Relaxed structures: TaNb2MoAs8

The amount of Al in TaNb2MoAs8 was varied, by putting it in place of one As atom (next to 3 Nb and 2 Ta) in cells of 36, 24 and 12 atoms. In each cell the atoms and the lattice relaxed.

Al substituting for As (next to 3 Nb and 2 Ta) in TaNb2MoAs8 (Cm), 4.17% Al, relaxed in PBEsol (GPAW):
36
Lattice="-6.7861 -5.011 0.017 6.7861 -5.011 -0.017 -1.137 0 9.2408" pbc="T T T"
Nb -1.375 -6.681 0.551
Nb 5.382 -4.981 0.56
Nb -1.405 -3.37 0.577
As 3.449 -6.681 1.121
As -3.334 -5.022 1.178
As 3.453 -3.33 1.161
As 0.529 -1.67 1.341
As 0.575 -8.34 1.402
As 0.575 -5.023 1.402
As -1.095 -6.681 3.25
As 5.724 -5.016 3.21
As -1.062 -3.336 3.227
As 2.685 -6.681 3.451
As -4.062 -5.011 3.533
As 2.724 -3.341 3.516
Mo 0.817 -8.351 4.077
Mo 0.817 -5.012 4.077
Mo 0.844 -1.67 4.108
Nb -1.986 -1.67 5.024
Nb -1.955 -8.357 5.166
Nb -1.955 -5.006 5.166
As 2.876 -5.036 5.73
As -3.91 -3.315 5.747
As -3.905 -6.681 5.776
As 0.027 -6.681 5.972
As -6.821 -5.081 6.045
As -0.035 -3.271 6.028
Al -1.799 -1.67 7.746
As -1.697 -8.385 7.868
As -1.697 -4.978 7.868
As -4.577 -6.681 8.131
As 2.219 -5.014 8.093
As -4.567 -3.338 8.11
Ta 0.277 -6.681 8.686
Ta -6.493 -4.998 8.729
Ta 0.293 -3.354 8.712

Al substituting for As (next to 3 Nb and 2 Ta) in TaNb2MoAs8 (Cm), 6.25% Al, relaxed in PBEsol (GPAW):
24
Lattice="-0.0006 -6.6489 -0.0015 6.8009 -1.6616 -0.0156 -1.1367 3.3264 9.2674" pbc="T T T"
Nb 5.401 -5.006 0.562
Nb 5.411 -1.643 0.569
As 3.444 -6.651 1.145
As 3.47 -3.323 1.167
As 0.551 -1.664 1.339
As 0.574 -4.981 1.426
As 5.736 -4.982 3.217
As 5.735 -1.668 3.221
As 2.727 -3.317 3.522
As 2.694 -0.006 3.48
Mo 0.835 -4.986 4.118
Mo 0.815 -1.662 4.091
Nb 4.816 0.001 5.026
Nb 4.845 -3.321 5.165
As 2.895 -5.01 5.774
As 2.881 -1.641 5.752
As -0.027 -3.377 6.04
As -0.031 0.058 6.043
Al 5.009 -0.004 7.743
As 5.108 -3.316 7.884
As 2.237 -1.65 8.118
As 2.236 1.659 8.134
Ta 0.294 -3.305 8.725
Ta 0.308 -0.014 8.741

Al substituting for As (next to 3 Nb and 2 Ta) in TaNb2MoAs8 (Cm), 12.5% Al, relaxed in PBEsol (GPAW):
12
Lattice="0 -3.2974 0 -6.8181 1.6487 0.0027 1.1227 0 -9.3312" pbc="T T T"
Nb -0.269 0 -8.692
As -2.242 -1.649 -8.149
As -5.118 0 -7.957
As 0.092 0 -6.078
As -2.989 -1.649 -5.804
Mo -4.857 0 -5.177
Nb -0.848 -1.649 -4.241
As -2.775 0 -3.524
As -5.753 -1.649 -3.212
Al -0.661 -1.649 -1.479
As -3.401 0 -1.13
Ta -5.352 -1.649 -0.528
